Relaxed structures: ZnSiN2

Shear strain was applied to ZnSiN2 between [001] and [100]. The strain is the decrease of the right angle between them, in hundredths of a radian. Only the atoms relaxed in the strained cells.

ZnSiN2 (Pna21), +1.5% shear strain between [001] and [100], relaxed in HSE06 (VASP):
{"group": "Pc", "cell": {"a": 5.022, "b": 6.268, "c": 5.24, "beta": 90.86}, "sites": [["N", "2a", 0.0943, 0.4028, 0.3922], ["N", "2a", 0.1537, 0.1521, 0.9458], ["N", "2a", 0.593, 0.0972, 0.6095], ["N", "2a", 0.6544, 0.3482, 0.0547], ["Si", "2a", 0.4988, 0.1249, 0.9277], ["Si", "2a", 0.9999, 0.3753, 0.072], ["Zn", "2a", 0.5015, 0.3742, 0.4151], ["Zn", "2a", 0.9999, 0.1256, 0.583]]}

ZnSiN2 (Pna21), +1.5% shear strain between [001] and [100], relaxed in PBEsol (VASP):
{"group": "Pc", "cell": {"a": 5.029, "b": 6.241, "c": 5.24, "beta": 90.86}, "sites": [["N", "2a", 0.0969, 0.4007, 0.3943], ["N", "2a", 0.1523, 0.15, 0.9437], ["N", "2a", 0.5956, 0.0994, 0.6074], ["N", "2a", 0.6531, 0.3502, 0.0569], ["Si", "2a", 0, 0.3752, 0.0732], ["Si", "2a", 0.4989, 0.125, 0.9265], ["Zn", "2a", 0.5002, 0.3745, 0.415], ["Zn", "2a", 0.9986, 0.1254, 0.583]]}

ZnSiN2 (Pna21), +1.5% shear strain between [001] and [100], relaxed in r2SCAN (VASP):
{"group": "Pc", "cell": {"a": 5.025, "b": 6.256, "c": 5.238, "beta": 90.86}, "sites": [["N", "2a", 0.0953, 0.4021, 0.3929], ["N", "2a", 0.1535, 0.1515, 0.945], ["N", "2a", 0.5939, 0.0979, 0.6087], ["N", "2a", 0.6542, 0.3488, 0.0555], ["Si", "2a", 0.4989, 0.125, 0.9273], ["Si", "2a", 0, 0.3751, 0.0724], ["Zn", "2a", 0.5008, 0.3741, 0.4155], ["Zn", "2a", 0.9991, 0.1257, 0.5827]]}

ZnSiN2 (Pna21), +3% shear strain between [001] and [100], relaxed in HSE06 (VASP):
{"group": "Pc", "cell": {"a": 5.023, "b": 6.268, "c": 5.24, "beta": 91.72}, "sites": [["N", "2a", 0.095, 0.4028, 0.393], ["N", "2a", 0.1534, 0.1523, 0.9461], ["N", "2a", 0.5924, 0.0972, 0.6102], ["N", "2a", 0.6548, 0.3483, 0.0549], ["Si", "2a", 0.0004, 0.3754, 0.0719], ["Si", "2a", 0.4983, 0.125, 0.9275], ["Zn", "2a", 0.5022, 0.3741, 0.4142], ["Zn", "2a", 0.9992, 0.1256, 0.582]]}

ZnSiN2 (Pna21), +3% shear strain between [001] and [100], relaxed in PBEsol (VASP):
{"group": "Pc", "cell": {"a": 5.03, "b": 6.241, "c": 5.241, "beta": 91.72}, "sites": [["N", "2a", 0.0976, 0.4007, 0.3952], ["N", "2a", 0.1519, 0.1501, 0.9441], ["N", "2a", 0.5949, 0.0994, 0.6082], ["N", "2a", 0.6534, 0.3503, 0.0572], ["Si", "2a", 0.0006, 0.3753, 0.073], ["Si", "2a", 0.4983, 0.125, 0.9263], ["Zn", "2a", 0.5011, 0.3744, 0.4141], ["Zn", "2a", 0.9978, 0.1253, 0.582]]}

ZnSiN2 (Pna21), +3% shear strain between [001] and [100], relaxed in r2SCAN (VASP):
{"group": "Pc", "cell": {"a": 5.026, "b": 6.256, "c": 5.238, "beta": 91.72}, "sites": [["N", "2a", 0.096, 0.4022, 0.3937], ["N", "2a", 0.153, 0.1515, 0.9453], ["N", "2a", 0.5932, 0.0978, 0.6095], ["N", "2a", 0.6546, 0.3489, 0.0558], ["Si", "2a", 0.0005, 0.3752, 0.0723], ["Si", "2a", 0.4982, 0.1251, 0.9271], ["Zn", "2a", 0.5019, 0.374, 0.4147], ["Zn", "2a", 0.9982, 0.1258, 0.5817]]}

ZnSiN2 (Pna21), +4.5% shear strain between [001] and [100], relaxed in HSE06 (VASP):
{"group": "Pc", "cell": {"a": 5.023, "b": 6.268, "c": 5.241, "beta": 92.58}, "sites": [["N", "2a", 0.0957, 0.4028, 0.394], ["N", "2a", 0.153, 0.1524, 0.9465], ["N", "2a", 0.5918, 0.0972, 0.6109], ["N", "2a", 0.6551, 0.3484, 0.0551], ["Si", "2a", 0.0009, 0.3755, 0.0718], ["Si", "2a", 0.4977, 0.125, 0.9273], ["Zn", "2a", 0.503, 0.374, 0.4134], ["Zn", "2a", 0.9984, 0.1255, 0.581]]}

ZnSiN2 (Pna21), +4.5% shear strain between [001] and [100], relaxed in PBEsol (VASP):
{"group": "Pc", "cell": {"a": 5.031, "b": 6.241, "c": 5.242, "beta": 92.58}, "sites": [["N", "2a", 0.0983, 0.4007, 0.3961], ["N", "2a", 0.1515, 0.1502, 0.9446], ["N", "2a", 0.5943, 0.0993, 0.6089], ["N", "2a", 0.6538, 0.3504, 0.0573], ["Si", "2a", 0.0011, 0.3753, 0.0729], ["Si", "2a", 0.4977, 0.1251, 0.9261], ["Zn", "2a", 0.5019, 0.3743, 0.4132], ["Zn", "2a", 0.997, 0.1253, 0.5809]]}

ZnSiN2 (Pna21), +4.5% shear strain between [001] and [100], relaxed in r2SCAN (VASP):
{"group": "Pc", "cell": {"a": 5.027, "b": 6.256, "c": 5.239, "beta": 92.58}, "sites": [["N", "2a", 0.0968, 0.4022, 0.3947], ["N", "2a", 0.1525, 0.1517, 0.9457], ["N", "2a", 0.5925, 0.0978, 0.6102], ["N", "2a", 0.6549, 0.349, 0.0558], ["Si", "2a", 0.001, 0.3753, 0.0722], ["Si", "2a", 0.4975, 0.1252, 0.9269], ["Zn", "2a", 0.503, 0.374, 0.4137], ["Zn", "2a", 0.9976, 0.1257, 0.5807]]}
